Tetragonal Ti3Se2 from first principles

Ti3Se2 was modelled from Hf3Se2 (I4/mmm) by replacing Hf by Ti.

Method
Our DFT code relaxed the cell in r2SCAN+rVV10, with our DFT code's soft PAW datasets, plane waves to 500 eV, Gaussian smearing of 0.1 eV. That geometry also served for the hybrid HSE06 (our DFT code) and the hybrid HISS (our DFT code). A copy was also relaxed with rVV10 (our DFT code).

Computing times, on virtual CPUs of a shared AMD EPYC server
Method | k-points | One run
r2SCAN+rVV10 (our DFT code) | 11×11×11 | 51 s on 1 CPU
rVV10 (our DFT code) | 11×11×11 | 52 s on 1 CPU
LAK (VASP) | 11×11×11 | not given
HSE06 (our DFT code) | 9×9×9 | 46 s on 8 CPUs
HISS (our DFT code) | 9×9×9 | 32 s on 8 CPUs
One run is the wall time to compute the 5-atom cell from scratch, at fixed geometry with those k-points, plus any analysis of its bands, orbitals and charges, which differs between methods.

HSE06 tends to make a metal's bands too wide and its moments too large, so a GGA is often nearer to measurement. HISS tends to make a metal's bands too wide and its moments too large, so a GGA is often nearer to measurement. HISS is a doubly range-separated hybrid on PBE, with exact exchange only at middle range. The density of states is a broadened average over interpolated bands, and can be 20% or more from the value at the Fermi level itself.

Structure
The crystal is tetragonal (I4/mmm). Its primitive cell in extended XYZ format, in Å:
5
Lattice="-2.3748 0 2.3748 -2.3748 0 -2.3748 0 -8.2388 2.3748" pbc="T T T"
Se -2.375 -5.594 0
Se -2.375 -2.645 2.375
Ti 0 0 0
Ti -2.375 -1.625 0
Ti -2.375 -6.614 2.375

Properties
Formation energy (eV/atom): r2SCAN+rVV10 gives −1.071, rVV10 gives −0.870
Volume per atom (Å³): r2SCAN+rVV10 gives 18.59, rVV10 gives 19.20
Bulk modulus (GPa): rVV10 gives 58
Density of states at E_F (states/eV per atom): r2SCAN+rVV10 gives 0.42, HSE06 gives 0.29, rVV10 gives 0.52, HISS gives 0.28
Shear modulus (GPa): rVV10 gives 38
Highest phonon at Γ (cm⁻¹): r2SCAN+rVV10 gives 332, rVV10 gives 312

It has no band gap in r2SCAN+rVV10, and the states at the Fermi level are mainly Ti d. It has none in HSE06 or HISS either.

Stability
At 0 K, r2SCAN+rVV10 finds no imaginary vibration at the zone centre.